Relaxed structures: Nb2AlC

Biaxial strain was applied to Nb2AlC in the (0001) plane. Positive strain is tensile. Indices refer to the conventional cell of the ordered crystal (R-3m). The atoms and the rest of the lattice relaxed, so that the only stress is the imposed one.

Nb2AlC (R-3m), relaxed in r2SCAN+D3(BJ):
{"group": "R-3m", "cell": {"a": 3.101, "c": 21.049}, "sites": [["Al", "3a", 0, 0, 0], ["C", "3b", 0, 0, 0.5], ["Nb", "6c", 0, 0, 0.2248]]}

Nb2AlC (R-3m), -1.5% biaxial strain in the (0001) plane, relaxed in r2SCAN:
{"group": "R-3m", "cell": {"a": 3.069, "c": 21.407}, "sites": [["Al", "3a", 0, 0, 0], ["C", "3b", 0, 0, 0.5], ["Nb", "6c", 0, 0, 0.2248]]}

Nb2AlC (R-3m), -1.5% biaxial strain in the (0001) plane, relaxed in PBEsol:
{"group": "R-3m", "cell": {"a": 3.056, "c": 21.232}, "sites": [["Al", "3a", 0, 0, 0], ["C", "3b", 0, 0, 0.5], ["Nb", "6c", 0, 0, 0.2246]]}

Nb2AlC (R-3m), -1.5% biaxial strain in the (0001) plane, relaxed in r2SCAN+D3(BJ):
{"group": "R-3m", "cell": {"a": 3.054, "c": 21.309}, "sites": [["Al", "3a", 0, 0, 0], ["C", "3b", 0, 0, 0.5], ["Nb", "6c", 0, 0, 0.2251]]}

Nb2AlC (R-3m), -1.5% biaxial strain in the (0001) plane, relaxed in HSE06:
{"group": "R-3m", "cell": {"a": 3.058, "c": 21.3}, "sites": [["Al", "3a", 0, 0, 0], ["C", "3b", 0, 0, 0.5], ["Nb", "6c", 0, 0, 0.2242]]}

Nb2AlC (R-3m), +1.5% biaxial strain in the (0001) plane, relaxed in r2SCAN:
{"group": "R-3m", "cell": {"a": 3.162, "c": 20.897}, "sites": [["Al", "3a", 0, 0, 0], ["C", "3b", 0, 0, 0.5], ["Nb", "6c", 0, 0, 0.2241]]}

Nb2AlC (R-3m), +1.5% biaxial strain in the (0001) plane, relaxed in PBEsol:
{"group": "R-3m", "cell": {"a": 3.149, "c": 20.74}, "sites": [["Al", "3a", 0, 0, 0], ["C", "3b", 0, 0, 0.5], ["Nb", "6c", 0, 0, 0.224]]}

Nb2AlC (R-3m), +1.5% biaxial strain in the (0001) plane, relaxed in r2SCAN+D3(BJ):
{"group": "R-3m", "cell": {"a": 3.147, "c": 20.792}, "sites": [["Al", "3a", 0, 0, 0], ["C", "3b", 0, 0, 0.5], ["Nb", "6c", 0, 0, 0.2245]]}

Nb2AlC (R-3m), +1.5% biaxial strain in the (0001) plane, relaxed in HSE06:
{"group": "R-3m", "cell": {"a": 3.151, "c": 20.804}, "sites": [["Al", "3a", 0, 0, 0], ["C", "3b", 0, 0, 0.5], ["Nb", "6c", 0, 0, 0.2235]]}

Nb2AlC (R-3m), +3% biaxial strain in the (0001) plane, relaxed in r2SCAN:
{"group": "R-3m", "cell": {"a": 3.209, "c": 20.66}, "sites": [["Al", "3a", 0, 0, 0], ["C", "3b", 0, 0, 0.5], ["Nb", "6c", 0, 0, 0.2239]]}

Nb2AlC (R-3m), +3% biaxial strain in the (0001) plane, relaxed in PBEsol:
{"group": "R-3m", "cell": {"a": 3.195, "c": 20.493}, "sites": [["Al", "3a", 0, 0, 0], ["C", "3b", 0, 0, 0.5], ["Nb", "6c", 0, 0, 0.2238]]}

Nb2AlC (R-3m), +3% biaxial strain in the (0001) plane, relaxed in r2SCAN+D3(BJ):
{"group": "R-3m", "cell": {"a": 3.194, "c": 20.552}, "sites": [["Al", "3a", 0, 0, 0], ["C", "3b", 0, 0, 0.5], ["Nb", "6c", 0, 0, 0.2242]]}

Nb2AlC (R-3m), +3% biaxial strain in the (0001) plane, relaxed in HSE06:
{"group": "R-3m", "cell": {"a": 3.197, "c": 20.58}, "sites": [["Al", "3a", 0, 0, 0], ["C", "3b", 0, 0, 0.5], ["Nb", "6c", 0, 0, 0.2233]]}

Nb2AlC (R-3m), +3% biaxial strain in the (0001) plane, other dimensions held, relaxed in r2SCAN:
{"group": "R-3m", "cell": {"a": 3.209, "c": 21.147}, "sites": [["Al", "3a", 0, 0, 0], ["C", "3b", 0, 0, 0.5], ["Nb", "6c", 0, 0, 0.2231]]}

Nb2AlC (R-3m), +3% biaxial strain in the (0001) plane, other dimensions held, relaxed in PBEsol:
{"group": "R-3m", "cell": {"a": 3.195, "c": 20.976}, "sites": [["Al", "3a", 0, 0, 0], ["C", "3b", 0, 0, 0.5], ["Nb", "6c", 0, 0, 0.223]]}

Nb2AlC (R-3m), +3% biaxial strain in the (0001) plane, other dimensions held, relaxed in r2SCAN+D3(BJ):
{"group": "R-3m", "cell": {"a": 3.194, "c": 21.048}, "sites": [["Al", "3a", 0, 0, 0], ["C", "3b", 0, 0, 0.5], ["Nb", "6c", 0, 0, 0.2235]]}

Nb2AlC (R-3m), +3% biaxial strain in the (0001) plane, other dimensions held, relaxed in HSE06:
{"group": "R-3m", "cell": {"a": 3.197, "c": 21.065}, "sites": [["Al", "3a", 0, 0, 0], ["C", "3b", 0, 0, 0.5], ["Nb", "6c", 0, 0, 0.2225]]}
